Tetragonal Rb4TlF5 from first principles

The starting structure is a calculated one from the Open Quantum Materials Database.

r2SCAN: meta-GGA DFT (our DFT code), gave the structure
HSE06: hybrid DFT (our DFT code), at the r2SCAN geometry
PBEsol: plane-wave DFT (our DFT code), relaxed for itself
PET-MAD-S 1.6: machine-learned potential, relaxed for itself

Computing times, on virtual CPUs of a shared AMD EPYC server
Method | k-points | One run
r2SCAN (our DFT code) | 5×5×5 | 47 s on 1 CPU
PBEsol (our DFT code) | 5×5×5 | 29 s on 1 CPU
r2SCAN+D4 (our DFT code) | 5×5×5 | 22 s on 1 CPU
LMBJ (VASP) | 5×5×5 | not given
HSE06 (our DFT code) | 3×3×3 | 36 s on 1 CPU
HISS (our DFT code) | 3×3×3 | 45 s on 1 CPU
HSE06+BSE (VASP) | 4×4×4 | not given
PET-MAD-S 1.6 | n/a | under 1 s on 1 CPU
One run is the wall time to compute the 10-atom cell from scratch, at fixed geometry with those k-points, plus any analysis of its bands, orbitals and charges, which differs between methods. The time of a method with +BSE in its name includes its semilocal bands and screening, but not the run whose gap it borrows.

Spin-orbit coupling is left out of the properties listed below, though the crystal holds Tl.

data_Rb4TlF5
_symmetry_space_group_name_H-M 'I4'
_symmetry_Int_Tables_number 79
_cell_length_a 8.848
_cell_length_b 8.848
_cell_length_c 5.681
_cell_angle_alpha 90
_cell_angle_beta 90
_cell_angle_gamma 90
loop_
_atom_site_label
_atom_site_fract_x
_atom_site_fract_y
_atom_site_fract_z
F1 0 0 0.0875
F2 0.0983 0.2992 0.4941
Rb1 0.3994 0.2017 0.497
Tl1 0 0 0.5129

Rb has 6 F at 2.80 to 2.86 Å; Tl has 5 F at 2.42 to 2.79 Å.

Property | r2SCAN | HSE06 | PBEsol | PET-MAD-S 1.6
Band gap (eV) | 5.01 | 5.76 | 4.47 | n/a
Formation energy (eV/atom) | −2.670 | n/a | −2.461 | −2.703
Volume per atom (Å³) | 22.23 | n/a | 21.93 | 22.08
Mean static permittivity | 10.4 | n/a | 11.9 | n/a
Bulk modulus (GPa) | n/a | n/a | 29 | 30
Harmonic-mean electron mass (m_e) | 1.045 | n/a | 1.047 | n/a
Harmonic-mean hole mass (m_e) | 1.69 | n/a | 1.56 | n/a
Mean electronic permittivity | 2.35 | n/a | 2.49 | n/a
Shear modulus (GPa) | n/a | n/a | 14 | 13

In r2SCAN the gap is indirect; the valence edge is mainly F p and Tl s; the conduction edge is mainly Tl p and Rb s. Excitons were added by the Bethe-Salpeter equation (HSE06+BSE, in VASP), on PBEsol bands moved rigidly to the gap of HSE06. In tests, such excitons' binding energies lay up to 35% above those of published calculations. The ions are held still. In a polar crystal their screening weakens the real binding, at times severalfold if it is well under 1 eV. The equation's k-mesh and limited bands can put its refractive index 5% off, or 10% near the absorption edge. HSE06's gap is often 1 to 3 eV too narrow in a wide-gap crystal, and about 1 eV in a thin film, which puts the excitons too low by as much, and an index up to 15% too high. In HSE06+BSE, the lowest direct exciton's binding energy is 1.65 eV, the lowest bright exciton's energy is 4.26 eV and the mean refractive index at 589 nm is 1.72. The binding energy counts from the smallest direct gap, and that exciton is bright.

At 0 K, r2SCAN finds no imaginary vibration at the zone centre.